Relaxed structures: SnO

One point defect at a time was put into strained SnO: O vacancy; Sn vacancy; H interstitial. The perfect cell has 32 atoms. Its lattice was held, and the atoms relaxed.

A neutral H interstitial in SnO (P4/nmm), under -0.75% of biaxial strain in the (001) plane, 32-atom cell, relaxed in PBE+D3(BJ):
33
Lattice="7.6162 0 4.7848 0 7.6162 4.7848 0 -7.6162 4.7848" pbc="T T T"
Sn 1.902 -3.795 3.595
Sn 1.95 0.076 3.596
O 2.043 2.107 4.743
O 3.789 -3.805 4.818
O 1.888 -1.896 4.759
O 5.702 -1.897 4.812
O 3.8 -0.027 4.786
O 0.09 0.099 4.8
O 5.754 1.816 4.804
H 3.233 3.451 4.768
O 0.061 7.562 4.789
O 4.084 3.816 5.106
Sn 0.028 -5.743 5.949
Sn 0.019 -1.848 5.934
Sn 0.076 1.975 5.949
Sn 3.806 -5.709 5.979
Sn 3.793 -1.92 5.983
Sn 0.032 5.698 5.952
Sn 3.936 1.685 6.116
Sn 1.554 -3.725 8.101
Sn 5.782 -3.81 8.403
Sn 1.92 -0.01 8.364
Sn 5.76 0.042 8.407
Sn 5.62 3.812 8.382
Sn 5.75 7.581 8.384
O 1.959 -2.005 9.494
O 3.795 0.029 9.534
O 7.544 3.826 9.475
O 7.603 -3.804 9.574
O 5.754 -1.822 9.581
O 1.891 1.911 9.552
O 5.71 1.909 9.602
Sn 3.807 -1.771 10.795
